Computed properties of Rh2AlInO8 (P-1)

This crystal was built from IrInO4 (P21/c) by replacing 50% of the In by Al in an ordered pattern, then replacing Ir by Rh.

Method
The geometry is from r2SCAN (VASP, 520 eV cutoff) under symmetry constraints. Values from the machine-learned potential PET-OMat-S follow a separate relaxation.

Computing times, on virtual CPUs of a shared Intel Xeon server
Method | k-points | One run
r2SCAN (VASP) | 6×7×6 | not given
r2SCAN (GPAW) | 6×7×6 | 20 min on 8 CPUs
MGGAC (VASP) | 6×7×6 | not given
HSE06 (VASP) | 4×4×4 | not given
PET-OMat-S | n/a | under 1 s on 1 CPU
PBEsol+DMFT (w2dynamics) | 8×8×6 | not given
One run is the wall time to compute the 12-atom cell from scratch, at fixed geometry with those k-points, plus any analysis of its bands, orbitals and charges, which differs between methods. DMFT's k-points and times are for primitive cells, which can have fewer atoms, and one run covers its bands and all the iterations of its loop.

The density of states is a broadened average over interpolated bands, and can be 20% or more from the value at the Fermi level itself.

Structure
The crystal is triclinic (P-1). Its primitive cell in POSCAR format:
Rh2AlInO8
1.0
5.4975 -0.0209 -0.1561
-0.0171 4.5853 0.0036
-1.8259 0.0103 5.1255
O Al In Rh
8 1 1 2
Direct
0.1468 0.1558 0.338
0.8532 0.8442 0.662
0.8344 0.708 0.1251
0.1656 0.292 0.8749
0.3734 0.7007 0.6647
0.6266 0.2993 0.3353
0.6569 0.2069 0.8484
0.3431 0.7931 0.1516
0 0 0
0 0.5 0.5
0.5 0 0.5
0.5 0.5 0

Stability
At 0 K, PET-OMat-S finds no imaginary vibration in a supercell of 48 atoms.

Properties
Formation energy (eV/atom): r2SCAN gives −1.462
Volume per atom (Å³): r2SCAN gives 10.66, PET-OMat-S gives 10.96
Bulk modulus (GPa): PET-OMat-S gives 187
Density of states within 0.4 eV of E_F (states/eV per atom): r2SCAN gives 0.56

It has no band gap in r2SCAN, and the states at the Fermi level are mainly O p and Rh d. Dynamical mean-field theory (PBEsol+DMFT in w2dynamics; U = 4.5 eV and J = 0.67 eV on Rh d; a static U of 8 eV on O p) describes the paramagnet at 600 K. Such results depend on U and J, and some true Mott insulators stay metals. The paramagnet is a Fermi liquid. It has a mass enhancement of 1.2 and no large unscreened d moment.